Relaxed structures: Mn2Co3Al

In Mn2Co3Al, every Al atom was replaced by Ga, In or Tl. Each began in the structure of Mn2Co3Al, and the atoms and the lattice relaxed within its symmetry.

Mn2Co3Al (Cmmm), spin-polarized, relaxed in BEEF-vdW (VASP):
{"group": "Cmmm", "cell": {"a": 4.018, "b": 12.062, "c": 2.885}, "sites": [["Al", "2a", 0, 0, 0], ["Co", "2c", 0, 0.5, 0.5], ["Co", "4j", 0, 0.1693, 0.5], ["Mn", "4i", 0, 0.3351, 0]]}

Mn2Co3Ga (Cmmm), spin-polarized, relaxed in r2SCAN (our DFT code):
{"group": "Cmmm", "cell": {"a": 3.996, "b": 11.989, "c": 2.882}, "sites": [["Co", "2c", 0, 0.5, 0.5], ["Co", "4j", 0, 0.1679, 0.5], ["Ga", "2a", 0, 0, 0], ["Mn", "4i", 0, 0.3337, 0]]}

Mn2Co3Ga (Cmmm), spin-polarized, relaxed in HISS (our DFT code) (doubtful):
{"group": "Cmmm", "cell": {"a": 4.292, "b": 11.93, "c": 3.262}, "sites": [["Co", "2c", 0, 0.5, 0.5], ["Co", "4j", 0, 0.1548, 0.5], ["Ga", "2a", 0, 0, 0], ["Mn", "4i", 0, 0.3266, 0]]}

Mn2Co3In (Cmmm), spin-polarized, relaxed in r2SCAN (our DFT code):
{"group": "Cmmm", "cell": {"a": 4.162, "b": 12.381, "c": 3.046}, "sites": [["Co", "2c", 0, 0.5, 0.5], ["Co", "4j", 0, 0.1713, 0.5], ["In", "2a", 0, 0, 0], ["Mn", "4i", 0, 0.3289, 0]]}

Mn2Co3In (Cmmm), spin-polarized, relaxed in HISS (our DFT code) (doubtful):
{"group": "Cmmm", "cell": {"a": 4.437, "b": 12.548, "c": 3.312}, "sites": [["Co", "2c", 0, 0.5, 0.5], ["Co", "4j", 0, 0.1653, 0.5], ["In", "2a", 0, 0, 0], ["Mn", "4i", 0, 0.3268, 0]]}

Mn2Co3Tl (Cmmm), spin-polarized, relaxed in PBEsol (our DFT code):
{"group": "Cmmm", "cell": {"a": 4.103, "b": 12.23, "c": 3.004}, "sites": [["Co", "2c", 0, 0.5, 0.5], ["Co", "4j", 0, 0.1794, 0.5], ["Mn", "4i", 0, 0.3317, 0], ["Tl", "2a", 0, 0, 0]]}

Mn2Co3Tl (Cmmm), spin-polarized, relaxed in BEEF-vdW (VASP):
{"group": "Cmmm", "cell": {"a": 4.199, "b": 12.504, "c": 3.082}, "sites": [["Co", "2c", 0, 0.5, 0.5], ["Co", "4j", 0, 0.1785, 0.5], ["Mn", "4i", 0, 0.3307, 0], ["Tl", "2a", 0, 0, 0]]}

Mn2Co3Tl (Cmmm), spin-polarized, relaxed in HSE06 (our DFT code) (doubtful: it relaxed to a cell whose proportions differ from the given one's by over 8%):
{"group": "Cmmm", "cell": {"a": 4.382, "b": 12.353, "c": 3.387}, "sites": [["Co", "2c", 0, 0.5, 0.5], ["Co", "4j", 0, 0.1682, 0.5], ["Mn", "4i", 0, 0.3271, 0], ["Tl", "2a", 0, 0, 0]]}

Mn2Co3Tl (Cmmm), spin-polarized, relaxed in HISS (our DFT code) (doubtful):
{"group": "Cmmm", "cell": {"a": 4.437, "b": 12.364, "c": 3.457}, "sites": [["Co", "2c", 0, 0.5, 0.5], ["Co", "4j", 0, 0.1669, 0.5], ["Mn", "4i", 0, 0.327, 0], ["Tl", "2a", 0, 0, 0]]}

Mn2Co3Tl (Cmmm), held on the lattice of Mn2Co3Al, spin-polarized, relaxed in r2SCAN (our DFT code):
{"group": "Cmmm", "cell": {"a": 3.993, "b": 11.991, "c": 2.855}, "sites": [["Co", "2c", 0, 0.5, 0.5], ["Co", "4j", 0, 0.1763, 0.5], ["Mn", "4i", 0, 0.3316, 0], ["Tl", "2a", 0, 0, 0]]}

Mn2Co3Tl (Cmmm), held on the lattice of Mn2Co3Al, spin-polarized, relaxed in PBEsol (our DFT code):
{"group": "Cmmm", "cell": {"a": 3.952, "b": 11.865, "c": 2.844}, "sites": [["Co", "2c", 0, 0.5, 0.5], ["Co", "4j", 0, 0.1795, 0.5], ["Mn", "4i", 0, 0.3333, 0], ["Tl", "2a", 0, 0, 0]]}

Mn2Co3Tl (Cmmm), held on the lattice of Mn2Co3Al, spin-polarized, relaxed in HISS (our DFT code) (doubtful):
{"group": "Cmmm", "cell": {"a": 4.349, "b": 12.853, "c": 3.062}, "sites": [["Co", "2c", 0, 0.5, 0.5], ["Co", "4j", 0, 0.1678, 0.5], ["Mn", "4i", 0, 0.3255, 0], ["Tl", "2a", 0, 0, 0]]}
